Crystal record: Sr3MoS6 (P21/c)

Sr3MoS6 was built from Sr3MoO6 (P21/c) by replacing O by S.

Method
We optimised the atoms and lattice with plane-wave r2SCAN in VASP, keeping the symmetry. We then ran the hybrid HSE06 (VASP) on the result. For comparison we relaxed it with PBEsol (VASP).

Computing times, on virtual CPUs of a shared AMD EPYC server
Method | k-points | One run
r2SCAN (VASP) | 4×3×2 | 3.3 min on 12 CPUs
PBEsol (VASP) | 4×3×2 | 3.7 min on 6 CPUs
B3LYP (VASP) | 2×2×1 | 4.1 min on 16 CPUs
HSE06 (VASP) | 2×2×1 | 4.5 min on 16 CPUs
One run is the wall time to compute the 20-atom cell from scratch, at fixed geometry with those k-points, plus any analysis of its bands, orbitals and charges, which differs between methods.

A machine-learned potential finds that this structure, once disturbed, distorts and gains at least 21 meV per atom. The formation energy's elemental references include the S8 molecule.

Properties
Method | Band gap (eV) | Formation energy (eV/atom) | Volume per atom (Å³) | Harmonic-mean hole mass (m_e)
r2SCAN | 0.30 | −1.517 | 25.14 | 0.40
HSE06 | 0.68 | n/a | n/a | n/a
PBEsol | 0.05 | −1.324 | 24.23 | n/a

In r2SCAN the gap is direct; the valence edge is mainly S p; the conduction edge is mainly Mo d. The hybrid B3LYP in the program VASP disagrees on the band gap, giving 1.09 eV.

Stability
At 0 K, the machine-learned potential PET-MAD-S 1.6 finds it unstable, with imaginary vibration at the zone centre (down to 66i cm⁻¹).

Structure
data_Sr3MoS6
_symmetry_space_group_name_H-M 'P21/c'
_symmetry_Int_Tables_number 14
_cell_length_a 6.809
_cell_length_b 7.382
_cell_length_c 11.892
_cell_angle_alpha 90
_cell_angle_beta 122.72
_cell_angle_gamma 90
loop_
_atom_site_label
_atom_site_fract_x
_atom_site_fract_y
_atom_site_fract_z
S1 0.1612 0.9688 0.2783
S2 0.2712 0.3326 0.0602
S3 0.404 0.7834 0.0634
Sr1 0 0 0
Sr2 0.7095 0.092 0.243
Mo1 0.5 0 0.5

Sr has 6 S at 2.88 to 3.13 Å; Mo has 6 S at 2.38 to 2.43 Å.